Crystal record: Mg2MnSe3 (Imm2)

The starting structure is a calculated one from the Alexandria database (agm005664280).

Method
Structure relaxed by HSE06 in the program VASP. Relaxed separately: r2SCAN (VASP) and the machine-learned potential PET-OMat-S+D3(BJ).

Computing times, on virtual CPUs of a shared Intel Xeon server
Method | k-points | One run
HSE06 (VASP) | 3×3×3 | not given
r2SCAN (VASP) | 6×6×6 | not given
HSE12 (VASP) | 3×3×3 | not given
PET-OMat-S+D3(BJ) | n/a | under 1 s on 1 CPU
PBEsol+DMFT (w2dynamics) | 8×8×8 | 11 min on 8 CPUs
One run is the wall time to compute the 6-atom cell from scratch, at fixed geometry with those k-points, plus any analysis of its bands, orbitals and charges, which differs between methods. Semilocal runs correct the energies, forces and stresses of HSE06 (VASP) for a coarse k-mesh, and a single run's time leaves them out. DMFT's k-points and times are for primitive cells, which can have fewer atoms, and one run covers its bands and all the iterations of its loop.

The formation energy's elemental references include antiferromagnetic fcc Mn. The HSE06 k-mesh is coarse, which can put its gap about 0.1 eV off. Bulk Mg2MnSe3 was computed with parallel spins. At its relaxed geometry under PBEsol, the lower of two antiparallel starts ends about 70 meV per magnetic atom lower, so the moment, gap and stability given are not the ground state's.

Structure
The crystal is orthorhombic (Imm2). Its primitive cell in extended XYZ format, in Å:
6
Lattice="-4.2089 0 0 0 0 5.9362 -2.1045 6.2995 -2.9681" pbc="T T T"
Mg -2.104 2.098 2.967
Mg -4.209 4.202 -0.001
Mn 0 0 5.93
Se -2.104 0 1.474
Se -2.104 4.202 1.482
Se -4.209 2.098 4.45

Mg has 4 Se at 2.57 to 2.58 Å; Mn has 4 Se at 2.57 Å.

Stability
At 0 K, PBEsol in the program VASP finds no imaginary vibration at the zone centre.

Properties
Property | HSE06 | r2SCAN | PET-OMat-S+D3(BJ)
Band gap (eV) | 2.77 | 2.15 | n/a
Formation energy (eV/atom) | −1.296 | −1.287 | −0.952
Spin moment per atom (μB) | 0.83 | 0.83 | n/a
Volume per atom (Å³) | 26.23 | 25.96 | 25.31
Bulk modulus (GPa) | n/a | n/a | 51
Shear modulus (GPa) | n/a | n/a | 13

In HSE06 the valence edge is mainly Se p and Mn d. PBEsol in the program VASP disagrees on the band gap, giving 1.19 eV. Local-orbital LDA in the program SIESTA disagrees on the band gap, giving 1.25 eV. Dynamical mean-field theory (PBEsol+DMFT in w2dynamics; U = 6 eV and J = 0.76 eV on Mn d; a static U of 3 eV on Se p) describes the paramagnet at 600 K. Such results depend on U and J, and a gap is typically 0.6 eV off. The paramagnet is an insulator, whose gap is set by a wide band with few states. It has a gap of about 2.7 eV and unscreened d moments of up to 4.8 μB.